HfTaNb4N6 (P-6m2)

HfTaNb4N6 was derived from ZrTaNb4N6 (P-6m2; itself made from NbN by substitution) by replacing Zr by Hf.

Our DFT code relaxed the cell in r2SCAN, with our DFT code's soft PAW datasets, plane waves to 500 eV, Gaussian smearing of 0.1 eV. A copy was also relaxed with the hybrid HSE06 (our DFT code).

Computing times, on virtual CPUs of a shared AMD EPYC server
Method | k-points | One run
r2SCAN (our DFT code) | 13×13×2 | 76 s on 1 CPU
r2SCAN+SOC (our DFT code) | 13×13×2 | 1.8 min on 2 CPUs
HSE06 (our DFT code) | 12×12×2 | 50 s on 6 CPUs
One run is the wall time to compute the 12-atom cell from scratch, at fixed geometry with those k-points, plus any analysis of its bands, orbitals and charges, which differs between methods.

The resistivity is only the part that phonons cause in a perfect, ordered crystal, by the Boltzmann equation with harmonic phonons and no thermal expansion. In tests, half of 74 compounds measured 1.1 to 2 times r2SCAN's value, or 1.2 to 2.1 times PBEsol's, in part from their defects. A quarter measured more, carbides often several times as much, and a few about a third less than was computed. Spin-orbit coupling is left out, and can matter with Hf or Ta: in tests with Ta, W, Re, Ir and Pt, leaving it out put the resistivity 4 to 36% low. The mean over directions is the inverse of the mean conductivity, and is near a polycrystal's value. HSE06 tends to make a metal's bands too wide and its moments too large, so a GGA is often nearer to measurement.

The crystal is hexagonal (P-6m2). Its primitive cell in fractional coordinates:
a, b, c = 2.989, 2.989, 16.727 Å; α, β, γ = 90°, 90°, 120°
N 0 0 0.9173
N 0 0 0.7503
N 0 0 0.2497
N 0 0 0.0827
N 0 0 0.5859
N 0 0 0.4141
Hf 0.3333 0.6667 0.5
Nb 0.3333 0.6667 0.8332
Nb 0.6667 0.3333 0.3334
Nb 0.3333 0.6667 0.1668
Nb 0.6667 0.3333 0.6666
Ta 0.6667 0.3333 0

Formation energy (eV/atom): r2SCAN gives −1.376, HSE06 gives −1.313
Volume per atom (Å³): r2SCAN gives 10.79, HSE06 gives 10.62
Resistivity from phonons at 300 K (mean over directions), in μΩ cm: r2SCAN gives 35.2

It has no band gap in r2SCAN. It has none in HSE06 either. GAM in the program VASP disagrees on the formation energy, giving −0.546 eV/atom. PBEsol in our DFT code disagrees on the resistivity from phonons at 300 K (mean over directions), giving 25.3 μΩ cm.

At 0 K, r2SCAN finds no imaginary vibration in a supercell of 600 atoms.